Monoclinic CuAg2TeS3Cl from first principles

This crystal was built from Cu3TeS3Cl (R3m) by replacing 66.7% of the Cu by Ag in an ordered pattern.

How was it computed?
GPAW relaxed the cell in PBE, with GPAW's PBE PAW data sets, plane waves to 550 eV, Gaussian smearing of 0.02 eV. A copy was also relaxed with the machine-learned potential PET-OMat-S+D3(BJ) and PBE+D3(BJ) (VASP).

Computing times, on virtual CPUs of a shared server
Method | k-points | One run
PBE (GPAW) | 5×5×5 | 2.4 min on 2 CPUs
PBE+D3(BJ) (VASP) | 5×5×5 | not given
PET-OMat-S+D3(BJ) | n/a | under 1 s on 1 CPU
One run is the wall time to compute the 8-atom cell from scratch, at fixed geometry with those k-points, plus any analysis of its bands, orbitals and charges, which differs between methods.

Spin-orbit coupling is left out of the properties listed below, though the crystal holds Te. The formation energy's elemental references include the S8 molecule.

Where are the atoms?
data_CuAg2TeS3Cl
_symmetry_space_group_name_H-M 'Cm'
_symmetry_Int_Tables_number 8
_cell_length_a 8.757
_cell_length_b 7.505
_cell_length_c 5.86
_cell_angle_alpha 90
_cell_angle_beta 96.16
_cell_angle_gamma 90
loop_
_atom_site_label
_atom_site_fract_x
_atom_site_fract_y
_atom_site_fract_z
S1 0.0324 0 0.4287
S2 0.2731 0.2537 0.9948
Cl1 0.422 0 0.5359
Ag1 0.0094 0.2024 0.7769
Cu1 0.24 0 0.2012
Te1 0.7682 0 0.2633

Cu has 1 Cl at 2.39 and 3 S at 2.29 to 2.37 Å; Te has 3 S at 2.41 to 2.43 Å.

What does the calculation predict?
Property | Method and value
Band gap (eV) | PBE gives 0.99, PBE+D3(BJ) gives 1.11
Formation energy (eV/atom) | PBE gives −0.200, PET-OMat-S+D3(BJ) gives −0.255
Volume per atom (Å³) | PBE gives 23.93, PET-OMat-S+D3(BJ) gives 22.41, PBE+D3(BJ) gives 22.51
Bulk modulus (GPa) | PET-OMat-S+D3(BJ) gives 46

In PBE the gap is nearly direct; the valence edge is mainly Cu d and S p.

What is known of its stability?
At 0 K, PET-OMat-S+D3(BJ) finds no imaginary vibration in a supercell of 64 atoms.